Relaxed structures: HfTi3O8

In HfTi3O8, every Ti atom was replaced by V or Sn. Each began in the structure of HfTi3O8, and the atoms and the lattice relaxed within its symmetry.

HfTi3O8 (P2/m), relaxed in PBE (GPAW):
{"group": "P2/m", "cell": {"a": 4.696, "b": 3.051, "c": 9.401, "beta": 90.12}, "sites": [["Hf", "1f", 0, 0.5, 0.5], ["O", "2m", 0.1918, 0, 0.0958], ["O", "2m", 0.2094, 0, 0.6045], ["O", "2n", 0.3054, 0.5, 0.8533], ["O", "2n", 0.3115, 0.5, 0.3373], ["Ti", "1b", 0, 0.5, 0], ["Ti", "2m", 0.4992, 0, 0.2417]]}

HfSn3O8 (P2/m), relaxed in PBE (GPAW):
{"group": "P2/m", "cell": {"a": 4.84, "b": 3.228, "c": 9.676, "beta": 90.2}, "sites": [["Hf", "1f", 0, 0.5, 0.5], ["O", "2m", 0.1921, 0, 0.0972], ["O", "2m", 0.1958, 0, 0.5975], ["O", "2n", 0.3061, 0.5, 0.8487], ["O", "2n", 0.307, 0.5, 0.3452], ["Sn", "1b", 0, 0.5, 0], ["Sn", "2m", 0.4986, 0, 0.7519]]}

HfSn3O8 (P2/m), held on the lattice of HfTi3O8, relaxed in PBE (GPAW):
{"group": "P2/m", "cell": {"a": 4.696, "b": 3.051, "c": 9.401, "beta": 90.11}, "sites": [["Hf", "1f", 0, 0.5, 0.5], ["O", "2m", 0.1562, 0, 0.117], ["O", "2m", 0.171, 0, 0.6149], ["O", "2n", 0.3347, 0.5, 0.3603], ["O", "2n", 0.341, 0.5, 0.8694], ["Sn", "1b", 0, 0.5, 0], ["Sn", "2m", 0.4993, 0, 0.7534]]}
